Relaxed structures: LuPO4

In LuPO4, one Lu atom in 4 was replaced by Mg, In or Ba. All runs used one cell of 24 atoms, in which the atoms and the lattice relaxed.

LuPO4 (I41/a), relaxed in r2SCAN:
{"group": "I4_1/a", "origin": 2, "cell": {"a": 4.763, "c": 11.003}, "sites": [["Lu", "4a", 0, 0.25, 0.125], ["O", "16f", 0.1295, 0.4935, 0.6994], ["P", "4b", 0, 0.25, 0.625]]}

LuPO4 (I41/a), relaxed in r2SCAN+D3(BJ)-ATM:
{"group": "I4_1/a", "origin": 2, "cell": {"a": 4.755, "c": 10.969}, "sites": [["Lu", "4a", 0, 0.25, 0.125], ["O", "16f", 0.1296, 0.4937, 0.6996], ["P", "4b", 0, 0.25, 0.625]]}

LuPO4 (I41/a), relaxed in HISS:
{"group": "I4_1/a", "origin": 2, "cell": {"a": 4.755, "c": 10.976}, "sites": [["Lu", "4b", 0, 0.25, 0.625], ["O", "16f", 0.1279, 0.0078, 0.1992], ["P", "4a", 0, 0.25, 0.125]]}

Mg substituting for Lu in LuPO4 (I41/a), 1 in 4, spin-polarized, relaxed in r2SCAN:
24
Lattice="-2.3614 -2.3701 5.5007 2.3614 2.3701 5.5007 -4.7294 4.7468 0" pbc="T T T"
O -1.205 0.633 1.942
O -3.523 4.128 1.936
Lu -4.728 2.375 2.771
P -2.366 4.745 2.76
O -1.738 3.571 3.546
O -2.995 5.919 3.546
O -1.743 -1.147 3.583
O -2.983 1.15 3.583
O -0.578 1.141 4.68
O -4.082 3.57 4.697
P -4.739 0.023 5.506
Lu -2.307 2.345 5.499
Lu 2.304 2.398 5.499
P -4.717 4.727 5.506
O -1.159 -0.625 6.305
O -3.567 0.628 6.305
O -1.162 4.141 6.34
O -3.571 5.349 6.34
O -1.16 1.74 7.443
O -3.571 2.992 7.437
Mg -2.363 0.002 8.169
P -0.002 2.372 8.245
O -1.786 1.233 10.181
O -3.012 3.55 10.197

Mg substituting for Lu in LuPO4 (I41/a), 1 in 4, spin-polarized, relaxed in PBEsol:
24
Lattice="-2.3628 -2.3661 5.476 2.3628 2.3661 5.476 -4.7278 4.7345 0" pbc="T T T"
O -1.199 0.639 1.926
O -3.526 4.111 1.917
Lu -4.727 2.368 2.749
P -2.364 4.734 2.75
O -1.732 3.558 3.544
O -2.997 5.91 3.544
O -1.736 -1.153 3.57
O -2.991 1.154 3.57
O -0.592 1.151 4.648
O -4.08 3.559 4.662
P -4.735 0.012 5.477
Lu -2.318 2.338 5.476
Lu 2.317 2.396 5.476
P -4.719 4.723 5.477
O -1.161 -0.627 6.285
O -3.566 0.629 6.285
O -1.167 4.119 6.311
O -3.562 5.348 6.311
O -1.165 1.729 7.402
O -3.566 2.991 7.393
Mg -2.363 0.001 8.184
P -0.001 2.367 8.204
O -1.772 1.216 10.124
O -3.012 3.543 10.138

Mg substituting for Lu in LuPO4 (I41/a), 1 in 4, spin-polarized, relaxed in r2SCAN+D3(BJ)-ATM:
24
Lattice="-2.358 -2.3652 5.4816 2.358 2.3652 5.4816 -4.7216 4.7359 0" pbc="T T T"
O -1.202 0.633 1.935
O -3.518 4.118 1.926
P -2.362 4.735 2.749
Lu -4.72 2.369 2.76
O -1.733 3.562 3.535
O -2.991 5.908 3.535
O -1.739 -1.145 3.574
O -2.98 1.148 3.574
O -0.577 1.141 4.659
O -4.075 3.562 4.677
P -4.731 0.021 5.486
Lu -2.305 2.338 5.481
Lu 2.303 2.395 5.481
P -4.709 4.718 5.486
O -1.158 -0.621 6.285
O -3.561 0.624 6.285
O -1.16 4.129 6.319
O -3.564 5.34 6.319
O -1.159 1.735 7.416
O -3.565 2.986 7.407
Mg -2.359 0.001 8.152
P -0.001 2.367 8.217
O -1.784 1.226 10.14
O -3.008 3.542 10.159

Mg substituting for Lu in LuPO4 (I41/a), 1 in 4, spin-polarized, relaxed in HISS:
24
Lattice="-2.3394 -2.3709 5.5236 2.3394 2.3709 5.5236 -4.7055 4.7686 0" pbc="T T T"
O -1.201 0.629 1.951
O -3.513 4.15 1.978
P -2.346 0.007 2.766
Lu -4.699 2.391 2.821
O -1.732 3.593 3.528
O -2.986 5.931 3.528
O -1.741 -1.142 3.597
O -2.951 1.155 3.597
O -0.539 1.105 4.719
O -4.031 3.582 4.74
P -4.715 0.061 5.542
Lu -2.234 2.345 5.515
Lu 2.221 2.41 5.515
P -4.682 4.721 5.542
O -1.143 -0.659 6.33
O -3.549 0.672 6.33
O -1.159 4.186 6.394
O -3.56 5.338 6.394
O -1.151 1.755 7.474
O -3.545 3.003 7.502
Mg -2.346 0.007 8.016
P -4.699 2.391 8.281
O -1.813 1.279 10.243
O -3.027 3.571 10.263

Mg substituting for Lu in LuPO4 (I41/a), 1 in 4, spin-polarized, relaxed in HSE06:
24
Lattice="-2.3437 -2.3778 5.5697 2.3437 2.3778 5.5697 -4.7163 4.7845 0" pbc="T T T"
O -1.199 0.633 1.966
O -3.524 4.16 1.998
P -2.351 0.007 2.786
Lu -4.709 2.399 2.845
P -2.365 4.777 2.792
O -1.742 -1.146 3.621
O -2.96 1.161 3.621
O -1.731 3.6 3.559
O -3 5.955 3.559
O -0.549 1.11 4.77
O -4.042 3.59 4.782
P -4.722 0.066 5.592
Lu -2.237 2.364 5.555
Lu 2.223 2.406 5.555
P -4.697 4.733 5.592
O -1.155 -0.668 6.38
O -3.547 0.683 6.38
O -1.162 4.201 6.449
O -3.569 5.353 6.449
O -1.159 1.759 7.536
O -3.551 3.017 7.568
Mg -2.351 0.007 8.055
O -1.809 1.283 10.34
O -3.033 3.587 10.352

In substituting for Lu in LuPO4 (I41/a), 1 in 4, relaxed in r2SCAN:
24
Lattice="-2.3684 -2.3682 5.522 2.3684 2.3682 5.522 -4.7375 4.7373 0" pbc="T T T"
O -3.523 4.112 1.926
O -1.208 0.634 1.963
P -2.369 0 2.783
Lu -4.737 2.369 2.761
In 0 2.368 2.764
O -1.741 -1.153 3.595
O -2.996 1.153 3.595
O -1.738 3.575 3.559
O -3 5.899 3.559
O -0.621 1.164 4.705
O -4.108 3.592 4.7
Lu -2.368 -2.361 5.522
P 0.003 0.008 5.522
Lu -2.369 2.361 5.522
P -0.004 4.729 5.522
O -1.155 -0.62 6.334
O -3.582 0.62 6.334
O -1.155 4.106 6.347
O -3.583 5.368 6.347
O -3.583 2.994 7.448
O -1.161 1.734 7.485
P -4.737 2.369 8.26
O -1.748 1.204 10.227
O -2.999 3.514 10.222

In substituting for Lu in LuPO4 (I41/a), 1 in 4, relaxed in PBEsol:
24
Lattice="-2.3665 -2.3664 5.5034 2.3665 2.3664 5.5034 -4.7338 4.7335 0" pbc="T T T"
O -1.202 0.638 1.945
O -3.526 4.101 1.915
P -2.367 0 2.773
Lu -4.734 2.367 2.752
In 0 2.367 2.753
O -1.733 -1.158 3.587
O -3.001 1.158 3.587
O -1.732 3.568 3.559
O -3.002 5.899 3.559
O -0.631 1.167 4.686
O -4.097 3.583 4.677
Lu -2.366 -2.362 5.504
P 0.004 0.007 5.503
Lu -2.367 2.362 5.504
P -0.004 4.727 5.503
O -1.158 -0.632 6.318
O -3.575 0.632 6.318
O -1.159 4.097 6.333
O -3.575 5.369 6.333
O -1.165 1.729 7.448
O -3.575 2.999 7.419
P -4.734 2.367 8.234
O -1.736 1.2 10.189
O -3.004 3.517 10.18

In substituting for Lu in LuPO4 (I41/a), 1 in 4, relaxed in r2SCAN+D3(BJ)-ATM:
24
Lattice="-2.3645 -2.3644 5.5031 2.3645 2.3644 5.5031 -4.7298 4.7297 0" pbc="T T T"
O -3.518 4.105 1.918
O -1.205 0.633 1.954
P -2.365 0 2.773
Lu -4.73 2.365 2.752
In 0 2.365 2.753
O -1.735 3.568 3.55
O -2.995 5.891 3.55
O -1.738 -1.152 3.584
O -2.992 1.152 3.584
O -0.62 1.163 4.687
O -4.101 3.585 4.682
Lu -2.365 -2.358 5.503
P 0.003 0.008 5.503
Lu -2.365 2.358 5.503
P -0.003 4.721 5.503
O -1.154 -0.619 6.315
O -3.575 0.619 6.315
O -1.153 4.099 6.328
O -3.577 5.36 6.328
O -3.576 2.989 7.421
O -1.16 1.731 7.457
P -4.73 2.365 8.233
O -1.745 1.201 10.19
O -2.994 3.509 10.185

In substituting for Lu in LuPO4 (I41/a), 1 in 4, relaxed in HISS:
24
Lattice="-2.3612 -2.3609 5.5021 2.3612 2.3609 5.5021 -4.7231 4.7225 0" pbc="T T T"
O -3.506 4.102 1.917
O -1.208 0.635 1.97
P -2.361 0 2.778
Lu -4.723 2.361 2.751
In 0 2.361 2.755
O -1.731 3.567 3.532
O -2.993 5.877 3.532
O -1.738 -1.142 3.584
O -2.985 1.142 3.584
O -0.609 1.157 4.687
O -4.098 3.588 4.687
Lu -2.363 -2.35 5.503
P 0.003 0.01 5.502
Lu -2.36 2.351 5.503
P -0.003 4.713 5.502
O -1.147 -0.606 6.311
O -3.575 0.606 6.311
O -1.145 4.095 6.322
O -3.579 5.35 6.322
O -3.578 2.981 7.419
O -1.153 1.726 7.472
P -4.723 2.361 8.226
O -1.752 1.204 10.189
O -2.986 3.496 10.189

In substituting for Lu in LuPO4 (I41/a), 1 in 4, relaxed in HSE06:
24
Lattice="-2.3686 -2.3683 5.5476 2.3686 2.3683 5.5476 -4.738 4.7373 0" pbc="T T T"
O -3.52 4.113 1.936
O -1.21 0.637 1.984
P -2.369 0 2.801
Lu -4.738 2.369 2.773
In 0 2.368 2.779
O -1.741 -1.149 3.611
O -2.997 1.149 3.611
O -1.736 3.577 3.563
O -3.002 5.897 3.563
O -0.616 1.162 4.731
O -4.108 3.596 4.727
Lu -2.369 -2.358 5.548
P 0.004 0.008 5.547
Lu -2.368 2.358 5.548
P -0.005 4.729 5.547
O -1.152 -0.615 6.359
O -3.586 0.615 6.359
O -1.152 4.106 6.372
O -3.586 5.368 6.372
O -1.159 1.732 7.532
O -3.587 2.993 7.484
P -4.738 2.369 8.294
O -1.753 1.206 10.279
O -2.999 3.51 10.274

Ba substituting for Lu in LuPO4 (I41/a), 1 in 4, spin-polarized, relaxed in r2SCAN:
24
Lattice="-2.3392 -2.2646 7.8455 2.3392 2.2646 7.8455 -4.6395 4.4901 0" pbc="T T T"
O -1.108 0.28 2.152
O -2.673 1.234 3.882
O -3.513 4.135 4.113
Lu -4.649 2.235 4.524
P -2.31 4.5 5.015
O -1.94 3.278 5.88
O -2.68 5.721 5.88
O -4.37 1.086 6.339
O -4.929 3.385 6.339
O -0.555 1.046 7.431
O 0.575 3.464 7.431
P -4.342 0.419 7.729
P -4.956 4.052 7.729
Lu 1.84 1.794 8.01
Lu -1.82 2.716 8.01
O -3.549 4.072 8.382
O -1.071 4.927 8.382
O -1.34 -1.152 8.573
O -3.319 1.133 8.573
O -1.212 1.965 9.997
P 0.01 2.255 10.887
Ba -2.329 -0.01 11.5
O 0.353 1.011 11.728
O -3.446 2.601 11.958

Ba substituting for Lu in LuPO4 (I41/a), 1 in 4, spin-polarized, relaxed in PBEsol:
24
Lattice="-2.3183 -2.2658 7.8779 2.3183 2.2658 7.8779 -4.618 4.513 0" pbc="T T T"
O -1.077 0.248 2.176
O -2.624 1.261 3.905
O -3.51 4.159 4.134
Lu -4.623 2.252 4.602
P -2.304 4.518 5.052
O -1.946 3.282 5.909
O -2.663 5.754 5.909
O -4.29 1.057 6.34
O -4.955 3.446 6.34
O -0.518 1.075 7.521
O 0.527 3.448 7.521
P -4.302 0.434 7.742
P -4.943 4.07 7.742
Lu 1.793 1.771 8.041
Lu -1.784 2.751 8.041
O -3.524 4.061 8.397
O -1.084 4.974 8.397
O -1.358 -1.148 8.602
O -3.269 1.139 8.602
O -1.232 2.008 10.054
P 0.005 2.261 10.948
Ba -2.314 -0.005 11.422
O 0.315 0.995 11.783
O -3.417 2.61 12.012

Ba substituting for Lu in LuPO4 (I41/a), 1 in 4, spin-polarized, relaxed in r2SCAN+D3(BJ)-ATM:
24
Lattice="-2.3359 -2.2598 7.773 2.3359 2.2598 7.773 -4.6348 4.4824 0" pbc="T T T"
O -1.105 0.277 2.137
O -2.664 1.235 3.861
O -3.511 4.125 4.046
Lu -4.644 2.232 4.463
P -2.308 4.492 4.945
O -1.934 3.273 5.811
O -2.682 5.71 5.811
O -4.369 1.092 6.282
O -4.919 3.371 6.282
O -0.561 1.043 7.35
O 0.58 3.458 7.35
P -4.336 0.416 7.666
P -4.952 4.048 7.666
Lu 1.846 1.792 7.935
Lu -1.827 2.709 7.935
O -3.546 4.075 8.32
O -1.07 4.909 8.32
O -1.337 -1.146 8.515
O -3.317 1.128 8.515
O -1.212 1.964 9.91
P 0.009 2.251 10.797
Ba -2.327 -0.009 11.407
O 0.347 1.007 11.634
O -3.441 2.599 11.819

Ba substituting for Lu in LuPO4 (I41/a), 1 in 4, spin-polarized, relaxed in HISS:
24
Lattice="-2.348 -2.2423 7.9222 2.348 2.2423 7.9222 -4.6445 4.4331 0" pbc="T T T"
O -1.132 0.297 2.15
O -2.7 1.208 3.878
O -3.517 4.102 4.208
Lu -4.657 2.204 4.535
P -2.309 4.446 5.09
O -1.962 3.233 5.955
O -2.657 5.659 5.955
O -4.385 1.174 6.461
O -4.93 3.234 6.461
O -0.57 0.991 7.462
O 0.596 3.468 7.462
P -4.358 0.428 7.831
P -4.956 3.98 7.831
Lu 1.845 1.8 8.074
Lu -1.819 2.659 8.074
O -3.554 4.02 8.45
O -1.065 4.872 8.45
O -1.329 -1.143 8.677
O -3.342 1.117 8.677
O -1.19 1.92 10.072
P 0.013 2.229 10.959
Ba -2.335 -0.013 11.569
O 0.378 1.008 11.801
O -3.449 2.548 12.13

Ba substituting for Lu in LuPO4 (I41/a), 1 in 4, spin-polarized, relaxed in HSE06:
24
Lattice="-2.3546 -2.2525 7.9602 2.3546 2.2525 7.9602 -4.6574 4.453 0" pbc="T T T"
O -1.13 0.298 2.158
O -2.707 1.217 3.895
O -3.529 4.119 4.231
Lu -4.67 2.213 4.573
P -2.316 4.466 5.122
O -1.966 3.244 5.989
O -2.666 5.688 5.989
O -4.384 1.157 6.483
O -4.956 3.27 6.483
O -0.578 1.004 7.5
O 0.604 3.475 7.5
P -4.367 0.425 7.863
P -4.974 4.002 7.863
Lu 1.855 1.805 8.114
Lu -1.829 2.674 8.114
O -3.564 4.042 8.488
O -1.068 4.89 8.488
O -1.331 -1.151 8.719
O -3.352 1.125 8.719
O -1.199 1.929 10.118
P 0.013 2.24 11.009
Ba -2.342 -0.013 11.617
O 0.378 1.01 11.856
O -3.457 2.56 12.192
